Relaxed structures: Na2ZnGeO4

In Na2ZnGeO4, every Ge atom was replaced by Si, Sn or Pb. Each began in the structure of Na2ZnGeO4, and the atoms and the lattice relaxed within its symmetry.

Na2ZnSnO4 (C2221), held on the lattice of Na2ZnGeO4, relaxed in PBEsol (VASP):
{"group": "C222_1", "cell": {"a": 7.684, "b": 7.729, "c": 7.296}, "sites": [["Na", "4a", 0.2141, 0.5, 0], ["Na", "4b", 0, 0.1921, 0.25], ["O", "8c", 0.0169, 0.3061, 0.5206], ["O", "8c", 0.1912, 0.0258, 0.7744], ["Sn", "4a", 0.1806, 0.5, 0.5], ["Zn", "4b", 0, 0.1906, 0.75]]}
